Crystal record: ZrTiNi2Pd2 (Cmmm)

This crystal was derived from TiNi2 (I4/mmm) by replacing 50% of the Ti by Zr in an ordered pattern, then making a 1 + 1 superlattice of Ni and Pd (001) planes ({110} on the underlying tetragonal axes).

VASP relaxed the cell in r2SCAN, with PBE PAW potentials (Ti_sv, Ni, Zr_sv, Pd), a 450 eV cutoff, Gaussian smearing of 0.1 eV. A copy was also relaxed with PBEsol (VASP) and the machine-learned potential MACE-MPA-0.

Computing times, on virtual CPUs of a shared AMD EPYC server
Method | k-points | One run
r2SCAN (VASP) | 9×10×10 | not given
r2SCAN (GPAW) | 9×10×10 | 9.5 min on 8 CPUs
PBEsol (VASP) | 9×10×10 | not given
rSCAN (VASP) | 9×10×10 | not given
TM (VASP) | 9×10×10 | not given
MACE-MPA-0 | n/a | under 1 s on 1 CPU
One run is the wall time to compute the 6-atom cell from scratch, at fixed geometry with those k-points, plus any analysis of its bands, orbitals and charges, which differs between methods.

A machine-learned potential finds that this structure, once disturbed, distorts and gains at least 14 meV per atom. The properties listed below are for a state with no moment on Ni. The density of states is a broadened average over interpolated bands, and can be 20% or more from the value at the Fermi level itself.

data_ZrTiNi2Pd2
_symmetry_space_group_name_H-M 'Cmmm'
_symmetry_Int_Tables_number 65
_cell_length_a 4.655
_cell_length_b 8.438
_cell_length_c 4.56
_cell_angle_alpha 90
_cell_angle_beta 90
_cell_angle_gamma 90
loop_
_atom_site_label
_atom_site_fract_x
_atom_site_fract_y
_atom_site_fract_z
Zr1 0 0 0
Ti1 0 0.5 0.5
Pd1 0 0.3351 0
Ni1 0 0.1578 0.5

Property | Method and value
Formation energy (eV/atom) | r2SCAN gives −0.465, PBEsol gives −0.474, MACE-MPA-0 gives −0.471
Volume per atom (Å³) | r2SCAN gives 14.93, PBEsol gives 14.60, MACE-MPA-0 gives 15.39
Bulk modulus (GPa) | MACE-MPA-0 gives 132
Density of states within 0.4 eV of E_F (states/eV per atom) | r2SCAN gives 0.72, PBEsol gives 0.77

It has no band gap in r2SCAN. The force field EAM has no result, as it relaxes the crystal to another structure.

At 0 K, MACE-MPA-0 finds it unstable, with imaginary vibration at the zone centre (down to 45i cm⁻¹).